Relaxed structures: Ti6Ni7Al16

In Ti6Ni7Al16, one Al atom in 16 (12-fold site) was replaced by Si, Zn or Cd. All runs used one cell of 29 atoms, in which the atoms and the lattice relaxed.

Ti6Ni7Al16 (Fm-3m), relaxed in BEEF-vdW (VASP):
{"group": "Fm-3m", "cell": {"a": 11.829}, "sites": [["Al", "32f", 0.1191, 0.1191, 0.1191], ["Al", "32f", 0.1625, 0.1625, 0.3375], ["Ni", "4a", 0, 0, 0], ["Ni", "24d", 0, 0.25, 0.25], ["Ti", "24e", 0, 0, 0.318]]}

Si substituting for Al (12-fold site) in Ti6Ni7Al16 (Fm-3m), 1 in 16, relaxed in r2SCAN (our DFT code):
{"group": "R3m", "cell": {"a": 8.264, "c": 20.294}, "sites": [["Al", "3a", 0, 0, 0.1187], ["Al", "3a", 0, 0, 0.3366], ["Al", "3a", 0, 0, 0.8812], ["Al", "9b", 0.0174, 0.5087, 0.6266], ["Al", "9b", 0.1025, 0.5513, 0.8875], ["Al", "9b", 0.1741, 0.3482, 0.7068], ["Al", "9b", 0.2165, 0.4329, 0.4464], ["Ni", "3a", 0, 0, 0.0003], ["Ni", "9b", 0.0008, 0.5004, 0.4996], ["Ni", "9b", 0.1705, 0.341, 0.3327], ["Si", "3a", 0, 0, 0.6611], ["Ti", "9b", 0.0905, 0.5453, 0.2293], ["Ti", "9b", 0.2103, 0.4206, 0.1052]]}

Si substituting for Al (12-fold site) in Ti6Ni7Al16 (Fm-3m), 1 in 16, relaxed in PBEsol (our DFT code):
{"group": "R3m", "cell": {"a": 8.25, "c": 20.26}, "sites": [["Al", "3a", 0, 0, 0.1188], ["Al", "3a", 0, 0, 0.3373], ["Al", "3a", 0, 0, 0.8812], ["Al", "9b", 0.0174, 0.5087, 0.6266], ["Al", "9b", 0.1003, 0.5501, 0.8872], ["Al", "9b", 0.1741, 0.3481, 0.7069], ["Al", "9b", 0.2151, 0.4303, 0.4468], ["Ni", "3a", 0, 0, 0.0004], ["Ni", "9b", 0.0009, 0.5004, 0.4997], ["Ni", "9b", 0.1706, 0.3411, 0.3327], ["Si", "3a", 0, 0, 0.66], ["Ti", "9b", 0.0914, 0.5457, 0.2291], ["Ti", "9b", 0.2106, 0.4211, 0.1053]]}

Si substituting for Al (12-fold site) in Ti6Ni7Al16 (Fm-3m), 1 in 16, relaxed in BEEF-vdW (VASP):
{"group": "R3m", "cell": {"a": 8.331, "c": 20.454}, "sites": [["Al", "3a", 0, 0, 0.1189], ["Al", "3a", 0, 0, 0.3368], ["Al", "3a", 0, 0, 0.8811], ["Al", "9b", 0.0171, 0.5085, 0.6266], ["Al", "9b", 0.1015, 0.5507, 0.8873], ["Al", "9b", 0.1739, 0.3477, 0.7069], ["Al", "9b", 0.2157, 0.4315, 0.4466], ["Ni", "3a", 0, 0, 0.0004], ["Ni", "9b", 0.001, 0.5005, 0.4997], ["Ni", "9b", 0.1703, 0.3406, 0.3327], ["Si", "3a", 0, 0, 0.6604], ["Ti", "9b", 0.0915, 0.5458, 0.2292], ["Ti", "9b", 0.2106, 0.4212, 0.1052]]}

Si substituting for Al (12-fold site) in Ti6Ni7Al16 (Fm-3m), 1 in 16, relaxed in r2SCAN+rVV10 (our DFT code):
{"group": "R3m", "cell": {"a": 8.248, "c": 20.255}, "sites": [["Al", "3a", 0, 0, 0.1187], ["Al", "3a", 0, 0, 0.3366], ["Al", "3a", 0, 0, 0.8812], ["Al", "9b", 0.0174, 0.5087, 0.6266], ["Al", "9b", 0.1025, 0.5512, 0.8874], ["Al", "9b", 0.1742, 0.3483, 0.7068], ["Al", "9b", 0.2165, 0.4329, 0.4464], ["Ni", "3a", 0, 0, 0.0003], ["Ni", "9b", 0.0008, 0.5004, 0.4996], ["Ni", "9b", 0.1704, 0.3409, 0.3327], ["Si", "3a", 0, 0, 0.6611], ["Ti", "9b", 0.0903, 0.5452, 0.2293], ["Ti", "9b", 0.2101, 0.4203, 0.1051]]}

Si substituting for Al (12-fold site) in Ti6Ni7Al16 (Fm-3m), 1 in 16, relaxed in HSE06 (our DFT code):
{"group": "R3m", "cell": {"a": 8.261, "c": 20.289}, "sites": [["Al", "3a", 0, 0, 0.1187], ["Al", "3a", 0, 0, 0.3367], ["Al", "3a", 0, 0, 0.8811], ["Al", "9b", 0.0176, 0.5088, 0.6265], ["Al", "9b", 0.1023, 0.5511, 0.8874], ["Al", "9b", 0.1741, 0.3481, 0.7069], ["Al", "9b", 0.216, 0.432, 0.4465], ["Ni", "3a", 0, 0, 0.0002], ["Ni", "9b", 0.0011, 0.5005, 0.4995], ["Ni", "9b", 0.1706, 0.3413, 0.3327], ["Si", "3a", 0, 0, 0.6605], ["Ti", "9b", 0.0949, 0.5474, 0.228], ["Ti", "9b", 0.213, 0.426, 0.1067]]}

Zn substituting for Al (12-fold site) in Ti6Ni7Al16 (Fm-3m), 1 in 16, relaxed in r2SCAN (our DFT code):
{"group": "R3m", "cell": {"a": 8.297, "c": 20.287}, "sites": [["Al", "3a", 0, 0, 0.1192], ["Al", "3a", 0, 0, 0.6626], ["Al", "3a", 0, 0, 0.8815], ["Al", "9b", 0.0121, 0.5061, 0.6279], ["Al", "9b", 0.0994, 0.5497, 0.8876], ["Al", "9b", 0.1746, 0.3492, 0.7062], ["Al", "9b", 0.2171, 0.4342, 0.4459], ["Ni", "3a", 0, 0, 0.0001], ["Ni", "9b", 0.1669, 0.3337, 0.8337], ["Ni", "9b", 0.1688, 0.3375, 0.3332], ["Ti", "9b", 0.091, 0.5455, 0.2271], ["Ti", "9b", 0.2121, 0.4241, 0.1051], ["Zn", "3a", 0, 0, 0.3366]]}

Zn substituting for Al (12-fold site) in Ti6Ni7Al16 (Fm-3m), 1 in 16, relaxed in PBEsol (our DFT code):
{"group": "R3m", "cell": {"a": 8.282, "c": 20.245}, "sites": [["Al", "3a", 0, 0, 0.1192], ["Al", "3a", 0, 0, 0.6618], ["Al", "3a", 0, 0, 0.8815], ["Al", "9b", 0.0117, 0.5059, 0.628], ["Al", "9b", 0.0972, 0.5486, 0.8872], ["Al", "9b", 0.1746, 0.3492, 0.7062], ["Al", "9b", 0.216, 0.432, 0.4462], ["Ni", "3a", 0, 0, 0.0001], ["Ni", "9b", 0.1668, 0.3337, 0.8337], ["Ni", "9b", 0.1687, 0.3373, 0.3332], ["Ti", "9b", 0.092, 0.546, 0.2269], ["Ti", "9b", 0.2128, 0.4256, 0.1052], ["Zn", "3a", 0, 0, 0.3373]]}

Zn substituting for Al (12-fold site) in Ti6Ni7Al16 (Fm-3m), 1 in 16, relaxed in BEEF-vdW (VASP):
{"group": "R3m", "cell": {"a": 8.369, "c": 20.462}, "sites": [["Al", "3a", 0, 0, 0.1193], ["Al", "3a", 0, 0, 0.6622], ["Al", "3a", 0, 0, 0.8813], ["Al", "9b", 0.0124, 0.5062, 0.6278], ["Al", "9b", 0.0984, 0.5492, 0.8874], ["Al", "9b", 0.1745, 0.3489, 0.7062], ["Al", "9b", 0.2166, 0.4332, 0.446], ["Ni", "3a", 0, 0, 0.0001], ["Ni", "9b", 0.1668, 0.3336, 0.8336], ["Ni", "9b", 0.169, 0.338, 0.3331], ["Ti", "9b", 0.0921, 0.546, 0.2268], ["Ti", "9b", 0.2124, 0.4248, 0.1056], ["Zn", "3a", 0, 0, 0.3375]]}

Zn substituting for Al (12-fold site) in Ti6Ni7Al16 (Fm-3m), 1 in 16, relaxed in r2SCAN+rVV10 (our DFT code):
{"group": "R3m", "cell": {"a": 8.28, "c": 20.246}, "sites": [["Al", "3a", 0, 0, 0.1191], ["Al", "3a", 0, 0, 0.6626], ["Al", "3a", 0, 0, 0.8815], ["Al", "9b", 0.0122, 0.5061, 0.6279], ["Al", "9b", 0.0994, 0.5497, 0.8876], ["Al", "9b", 0.1747, 0.3493, 0.7062], ["Al", "9b", 0.2171, 0.4342, 0.4459], ["Ni", "3a", 0, 0, 0.0001], ["Ni", "9b", 0.1668, 0.3337, 0.8337], ["Ni", "9b", 0.1687, 0.3374, 0.3332], ["Ti", "9b", 0.0906, 0.5453, 0.2272], ["Ti", "9b", 0.2119, 0.4238, 0.105], ["Zn", "3a", 0, 0, 0.3366]]}

Zn substituting for Al (12-fold site) in Ti6Ni7Al16 (Fm-3m), 1 in 16, relaxed in HSE06 (our DFT code):
{"group": "R3m", "cell": {"a": 8.302, "c": 20.29}, "sites": [["Al", "3a", 0, 0, 0.1194], ["Al", "3a", 0, 0, 0.6622], ["Al", "3a", 0, 0, 0.8814], ["Al", "9b", 0.012, 0.506, 0.628], ["Al", "9b", 0.0983, 0.5491, 0.8874], ["Al", "9b", 0.1744, 0.3488, 0.7061], ["Al", "9b", 0.2165, 0.4329, 0.4461], ["Ni", "3a", 0, 0, 0.0002], ["Ni", "9b", 0.1668, 0.3337, 0.8337], ["Ni", "9b", 0.1694, 0.3388, 0.3331], ["Ti", "9b", 0.0972, 0.5486, 0.2257], ["Ti", "9b", 0.2145, 0.4291, 0.1065], ["Zn", "3a", 0, 0, 0.3371]]}

Cd substituting for Al (12-fold site) in Ti6Ni7Al16 (Fm-3m), 1 in 16, relaxed in r2SCAN (our DFT code):
{"group": "R3m", "cell": {"a": 8.353, "c": 20.385}, "sites": [["Al", "3a", 0, 0, 0.12], ["Al", "3a", 0, 0, 0.6623], ["Al", "3a", 0, 0, 0.8806], ["Al", "9b", 0.0194, 0.5097, 0.6266], ["Al", "9b", 0.0988, 0.5494, 0.8882], ["Al", "9b", 0.1742, 0.3483, 0.7061], ["Al", "9b", 0.2163, 0.4327, 0.4458], ["Cd", "3a", 0, 0, 0.3382], ["Ni", "3a", 0, 0, 0.001], ["Ni", "9b", 0.1671, 0.3343, 0.8336], ["Ni", "9b", 0.1737, 0.3474, 0.3322], ["Ti", "9b", 0.0936, 0.5468, 0.2264], ["Ti", "9b", 0.207, 0.414, 0.1071]]}

Cd substituting for Al (12-fold site) in Ti6Ni7Al16 (Fm-3m), 1 in 16, relaxed in PBEsol (our DFT code):
{"group": "R3m", "cell": {"a": 8.337, "c": 20.337}, "sites": [["Al", "3a", 0, 0, 0.1199], ["Al", "3a", 0, 0, 0.6614], ["Al", "3a", 0, 0, 0.8806], ["Al", "9b", 0.019, 0.5095, 0.6267], ["Al", "9b", 0.0968, 0.5484, 0.888], ["Al", "9b", 0.1741, 0.3483, 0.7061], ["Al", "9b", 0.2152, 0.4303, 0.4461], ["Cd", "3a", 0, 0, 0.3384], ["Ni", "3a", 0, 0, 0.001], ["Ni", "9b", 0.1671, 0.3342, 0.8336], ["Ni", "9b", 0.1736, 0.3472, 0.3323], ["Ti", "9b", 0.0946, 0.5473, 0.2261], ["Ti", "9b", 0.2076, 0.4153, 0.1072]]}

Cd substituting for Al (12-fold site) in Ti6Ni7Al16 (Fm-3m), 1 in 16, relaxed in BEEF-vdW (VASP):
{"group": "R3m", "cell": {"a": 8.427, "c": 20.566}, "sites": [["Al", "3a", 0, 0, 0.1202], ["Al", "3a", 0, 0, 0.6618], ["Al", "3a", 0, 0, 0.8804], ["Al", "9b", 0.02, 0.51, 0.6264], ["Al", "9b", 0.0981, 0.549, 0.8881], ["Al", "9b", 0.174, 0.3481, 0.7062], ["Al", "9b", 0.2157, 0.4313, 0.4459], ["Cd", "3a", 0, 0, 0.339], ["Ni", "3a", 0, 0, 0.0012], ["Ni", "9b", 0.167, 0.334, 0.8336], ["Ni", "9b", 0.1741, 0.3482, 0.332], ["Ti", "9b", 0.095, 0.5475, 0.2259], ["Ti", "9b", 0.2068, 0.4136, 0.1077]]}

Cd substituting for Al (12-fold site) in Ti6Ni7Al16 (Fm-3m), 1 in 16, relaxed in r2SCAN+rVV10 (our DFT code):
{"group": "R3m", "cell": {"a": 8.336, "c": 20.341}, "sites": [["Al", "3a", 0, 0, 0.1199], ["Al", "3a", 0, 0, 0.6623], ["Al", "3a", 0, 0, 0.8807], ["Al", "9b", 0.0194, 0.5097, 0.6266], ["Al", "9b", 0.0988, 0.5494, 0.8882], ["Al", "9b", 0.1742, 0.3485, 0.7061], ["Al", "9b", 0.2163, 0.4327, 0.4458], ["Cd", "3a", 0, 0, 0.3381], ["Ni", "3a", 0, 0, 0.001], ["Ni", "9b", 0.1671, 0.3342, 0.8336], ["Ni", "9b", 0.1736, 0.3472, 0.3322], ["Ti", "9b", 0.0932, 0.5466, 0.2265], ["Ti", "9b", 0.207, 0.4139, 0.107]]}

Cd substituting for Al (12-fold site) in Ti6Ni7Al16 (Fm-3m), 1 in 16, relaxed in HSE06 (our DFT code):
{"group": "R3m", "cell": {"a": 8.355, "c": 20.391}, "sites": [["Al", "3a", 0, 0, 0.12], ["Al", "3a", 0, 0, 0.6619], ["Al", "3a", 0, 0, 0.8804], ["Al", "9b", 0.0192, 0.5096, 0.6266], ["Al", "9b", 0.0976, 0.5488, 0.8881], ["Al", "9b", 0.174, 0.3481, 0.7061], ["Al", "9b", 0.2157, 0.4313, 0.446], ["Cd", "3a", 0, 0, 0.3375], ["Ni", "3a", 0, 0, 0.0008], ["Ni", "9b", 0.1671, 0.3342, 0.8337], ["Ni", "9b", 0.1742, 0.3485, 0.3322], ["Ti", "9b", 0.0994, 0.5497, 0.2251], ["Ti", "9b", 0.2105, 0.4211, 0.1086]]}
